Crystal record: Al5NAs2Sb2 (R3m)

This crystal was derived from Ga5NAs2Sb2 (R3m; itself made from GaAs by substitution) by replacing Ga by Al.

Structure relaxed by r2SCAN in our DFT code. Relaxed separately: PBEsol (our DFT code) and the machine-learned potential MACE-MPA-0.

Computing times, on virtual CPUs of a shared AMD EPYC server
Method | k-points | One run
r2SCAN (our DFT code) | 9×9×9 | 2.9 min on 1 CPU
PBEsol (our DFT code) | 9×9×9 | 1.9 min on 1 CPU
MS1 (VASP) | 9×9×9 | not given
HSE06 (our DFT code) | 9×9×9 | 2 min on 16 CPUs
MACE-MPA-0 | n/a | under 1 s on 1 CPU
One run is the wall time to compute the 10-atom cell from scratch, at fixed geometry with those k-points, plus any analysis of its bands, orbitals and charges, which differs between methods.

A machine-learned potential finds that this structure, once disturbed, distorts and gains at least 141 meV per atom. The density of states is a broadened average over interpolated bands, and can be 20% or more from the value at the Fermi level itself.

Trigonal, R3m (No. 160, hexagonal axes), with a = 3.994 Å, c = 49.354 Å
N 3a (0, 0, 0.2467)
Al 3a (0, 0, 0.9985), 3a (0, 0, 0.3983), 3a (0, 0, 0.8083), 3a (0, 0, 0.2088), 3a (0, 0, 0.5891)
As 3a (0, 0, 0.0482), 3a (0, 0, 0.8576)
Sb 3a (0, 0, 0.4520), 3a (0, 0, 0.6426)

Method | Formation energy (eV/atom) | Volume per atom (Å³) | Density of states at E_F (states/eV per atom)
r2SCAN | −0.294 | 22.73 | 0.09
PBEsol | −0.164 | 22.54 | 0.13
MACE-MPA-0 | −0.233 | 23.04 | n/a

It has no band gap in r2SCAN, and the states at the Fermi level are mainly Sb p and Al p. It has none in HSE06 either.

At 0 K, MACE-MPA-0 finds it unstable against strain.